Relaxed structures: HfZrN

Biaxial strain was applied to HfZrN in the (001) plane. Positive strain is tensile. Indices refer to the conventional cell of the ordered crystal (Pm). On the tetragonal axes of the simpler crystal in which Zr and Hf aren't told apart, (001) is of the type {100}. The atoms and the rest of the lattice relaxed, so that the only stress is the imposed one.

HfZrN (Pm), relaxed in PBEsol (VASP):
{"group": "Pm", "cell": {"a": 5.346, "b": 3.247, "c": 10.634, "beta": 90.5}, "sites": [["Hf", "1a", 0.2971, 0, 0.3526], ["Hf", "1b", 0.1978, 0.5, 0.1051], ["Hf", "1b", 0.7977, 0.5, 0.3956], ["Hf", "1b", 0.8007, 0.5, 0.897], ["N", "1a", 0.999, 0, 0.4955], ["N", "1a", 0.9995, 0, 0.0009], ["N", "1b", 0.4939, 0.5, 0.252], ["N", "1b", 0.5048, 0.5, 0.7515], ["Zr", "1a", 0.3014, 0, 0.8545], ["Zr", "1a", 0.6978, 0, 0.1464], ["Zr", "1a", 0.7052, 0, 0.6463], ["Zr", "1b", 0.2051, 0.5, 0.6025]]}

HfZrN (Pm), -1.5% biaxial strain in the (001) plane, relaxed in r2SCAN (VASP):
{"group": "Pm", "cell": {"a": 5.39, "b": 3.212, "c": 10.742, "beta": 90.62}, "sites": [["Hf", "1a", 0.3003, 0, 0.3537], ["Hf", "1b", 0.193, 0.5, 0.1069], ["Hf", "1b", 0.8013, 0.5, 0.394], ["Hf", "1b", 0.8044, 0.5, 0.8959], ["N", "1a", 0.999, 0, 0.4946], ["N", "1a", 0.9991, 0, 0.0011], ["N", "1b", 0.4925, 0.5, 0.2524], ["N", "1b", 0.5057, 0.5, 0.7518], ["Zr", "1a", 0.3052, 0, 0.8561], ["Zr", "1a", 0.6933, 0, 0.1448], ["Zr", "1a", 0.7033, 0, 0.645], ["Zr", "1b", 0.2029, 0.5, 0.6037]]}

HfZrN (Pm), -1.5% biaxial strain in the (001) plane, relaxed in PBEsol (VASP):
{"group": "Pm", "cell": {"a": 5.324, "b": 3.193, "c": 10.781, "beta": 90.54}, "sites": [["Hf", "1a", 0.2844, 0, 0.3462], ["Hf", "1b", 0.2106, 0.5, 0.0986], ["Hf", "1b", 0.7852, 0.5, 0.4022], ["Hf", "1b", 0.7881, 0.5, 0.9034], ["N", "1a", 0.9987, 0, 0.4958], ["N", "1a", 0.9997, 0, 0.0009], ["N", "1b", 0.4938, 0.5, 0.2519], ["N", "1b", 0.5046, 0.5, 0.7514], ["Zr", "1a", 0.2896, 0, 0.8482], ["Zr", "1a", 0.7102, 0, 0.1528], ["Zr", "1a", 0.7175, 0, 0.6528], ["Zr", "1b", 0.2177, 0.5, 0.5959]]}

HfZrN (Pm), -0.75% biaxial strain in the (001) plane, relaxed in r2SCAN (VASP):
{"group": "Pm", "cell": {"a": 5.432, "b": 3.236, "c": 10.624, "beta": 90.67}, "sites": [["Hf", "1a", 0.3096, 0, 0.3581], ["Hf", "1b", 0.1831, 0.5, 0.1115], ["Hf", "1b", 0.8107, 0.5, 0.3894], ["Hf", "1b", 0.8141, 0.5, 0.8914], ["N", "1a", 0.9991, 0, 0.0011], ["N", "1a", 0.9994, 0, 0.4944], ["N", "1b", 0.4925, 0.5, 0.2526], ["N", "1b", 0.5062, 0.5, 0.7519], ["Zr", "1a", 0.3143, 0, 0.8607], ["Zr", "1a", 0.6842, 0, 0.1403], ["Zr", "1a", 0.6936, 0, 0.6403], ["Zr", "1b", 0.1933, 0.5, 0.6083]]}

HfZrN (Pm), -0.75% biaxial strain in the (001) plane, relaxed in PBEsol (VASP):
{"group": "Pm", "cell": {"a": 5.365, "b": 3.218, "c": 10.625, "beta": 90.51}, "sites": [["Hf", "1a", 0.3014, 0, 0.3546], ["Hf", "1b", 0.193, 0.5, 0.1074], ["Hf", "1b", 0.8023, 0.5, 0.3933], ["Hf", "1b", 0.8049, 0.5, 0.895], ["N", "1a", 0.9992, 0, 0.4955], ["N", "1a", 0.9994, 0, 0.001], ["N", "1b", 0.4939, 0.5, 0.252], ["N", "1b", 0.5048, 0.5, 0.7515], ["Zr", "1a", 0.3056, 0, 0.8566], ["Zr", "1a", 0.6932, 0, 0.1443], ["Zr", "1a", 0.7012, 0, 0.6443], ["Zr", "1b", 0.2011, 0.5, 0.6045]]}

HfZrN (Pm), +0.75% biaxial strain in the (001) plane, relaxed in r2SCAN (VASP):
{"group": "Pm", "cell": {"a": 5.514, "b": 3.285, "c": 10.472, "beta": 90.68}, "sites": [["Hf", "1a", 0.3156, 0, 0.3612], ["Hf", "1b", 0.1775, 0.5, 0.1143], ["Hf", "1b", 0.8169, 0.5, 0.3863], ["Hf", "1b", 0.8196, 0.5, 0.8885], ["N", "1a", 0.9992, 0, 0.0012], ["N", "1a", 0.9995, 0, 0.4944], ["N", "1b", 0.4926, 0.5, 0.2527], ["N", "1b", 0.5063, 0.5, 0.7517], ["Zr", "1a", 0.3196, 0, 0.8636], ["Zr", "1a", 0.679, 0, 0.1375], ["Zr", "1a", 0.6871, 0, 0.6373], ["Zr", "1b", 0.1871, 0.5, 0.6114]]}

HfZrN (Pm), +0.75% biaxial strain in the (001) plane, relaxed in PBEsol (VASP):
{"group": "Pm", "cell": {"a": 5.446, "b": 3.266, "c": 10.435, "beta": 90.58}, "sites": [["Hf", "1a", 0.3126, 0, 0.3602], ["Hf", "1b", 0.1811, 0.5, 0.113], ["Hf", "1b", 0.8138, 0.5, 0.3876], ["Hf", "1b", 0.8167, 0.5, 0.8894], ["N", "1a", 0.9994, 0, 0.001], ["N", "1a", 0.9996, 0, 0.4953], ["N", "1b", 0.4938, 0.5, 0.2522], ["N", "1b", 0.5053, 0.5, 0.7515], ["Zr", "1a", 0.3167, 0, 0.8621], ["Zr", "1a", 0.6822, 0, 0.1388], ["Zr", "1a", 0.6896, 0, 0.6386], ["Zr", "1b", 0.1893, 0.5, 0.6102]]}

HfZrN (Pm), +1.5% biaxial strain in the (001) plane, relaxed in r2SCAN (VASP):
{"group": "Pm", "cell": {"a": 5.555, "b": 3.31, "c": 10.407, "beta": 90.67}, "sites": [["Hf", "1a", 0.3173, 0, 0.3621], ["Hf", "1b", 0.1761, 0.5, 0.1151], ["Hf", "1b", 0.8186, 0.5, 0.3854], ["Hf", "1b", 0.8209, 0.5, 0.8876], ["N", "1a", 0.9992, 0, 0.0013], ["N", "1a", 0.9996, 0, 0.4943], ["N", "1b", 0.4926, 0.5, 0.2528], ["N", "1b", 0.5064, 0.5, 0.7516], ["Zr", "1a", 0.3209, 0, 0.8644], ["Zr", "1a", 0.6777, 0, 0.1367], ["Zr", "1a", 0.6853, 0, 0.6364], ["Zr", "1b", 0.1854, 0.5, 0.6123]]}

HfZrN (Pm), +1.5% biaxial strain in the (001) plane, relaxed in PBEsol (VASP):
{"group": "Pm", "cell": {"a": 5.487, "b": 3.291, "c": 10.362, "beta": 90.58}, "sites": [["Hf", "1a", 0.315, 0, 0.3614], ["Hf", "1b", 0.1789, 0.5, 0.1142], ["Hf", "1b", 0.8163, 0.5, 0.3864], ["Hf", "1b", 0.8189, 0.5, 0.8882], ["N", "1a", 0.9994, 0, 0.001], ["N", "1a", 0.9996, 0, 0.4953], ["N", "1b", 0.4939, 0.5, 0.2522], ["N", "1b", 0.5053, 0.5, 0.7514], ["Zr", "1a", 0.3188, 0, 0.8633], ["Zr", "1a", 0.6801, 0, 0.1376], ["Zr", "1a", 0.687, 0, 0.6374], ["Zr", "1b", 0.1867, 0.5, 0.6115]]}

HfZrN (Pm), +1.5% biaxial strain in the (001) plane, other dimensions held, relaxed in r2SCAN (VASP):
{"group": "Pm", "cell": {"a": 5.555, "b": 3.31, "c": 10.543, "beta": 90.69}, "sites": [["Hf", "1a", 0.3154, 0, 0.3606], ["Hf", "1b", 0.1777, 0.5, 0.1138], ["Hf", "1b", 0.8167, 0.5, 0.3869], ["Hf", "1b", 0.8191, 0.5, 0.8891], ["N", "1a", 0.9992, 0, 0.0013], ["N", "1a", 0.9995, 0, 0.4942], ["N", "1b", 0.4924, 0.5, 0.2528], ["N", "1b", 0.5065, 0.5, 0.7518], ["Zr", "1a", 0.3194, 0, 0.863], ["Zr", "1a", 0.6792, 0, 0.138], ["Zr", "1a", 0.6874, 0, 0.6379], ["Zr", "1b", 0.1875, 0.5, 0.6108]]}

HfZrN (Pm), +1.5% biaxial strain in the (001) plane, other dimensions held, relaxed in PBEsol (VASP):
{"group": "Pm", "cell": {"a": 5.487, "b": 3.291, "c": 10.519, "beta": 90.57}, "sites": [["Hf", "1a", 0.3117, 0, 0.3592], ["Hf", "1b", 0.182, 0.5, 0.1122], ["Hf", "1b", 0.8129, 0.5, 0.3886], ["Hf", "1b", 0.8156, 0.5, 0.8904], ["N", "1a", 0.9993, 0, 0.001], ["N", "1a", 0.9996, 0, 0.4952], ["N", "1b", 0.4936, 0.5, 0.2522], ["N", "1b", 0.5054, 0.5, 0.7516], ["Zr", "1a", 0.3159, 0, 0.8612], ["Zr", "1a", 0.6829, 0, 0.1396], ["Zr", "1a", 0.6906, 0, 0.6395], ["Zr", "1b", 0.1905, 0.5, 0.6093]]}
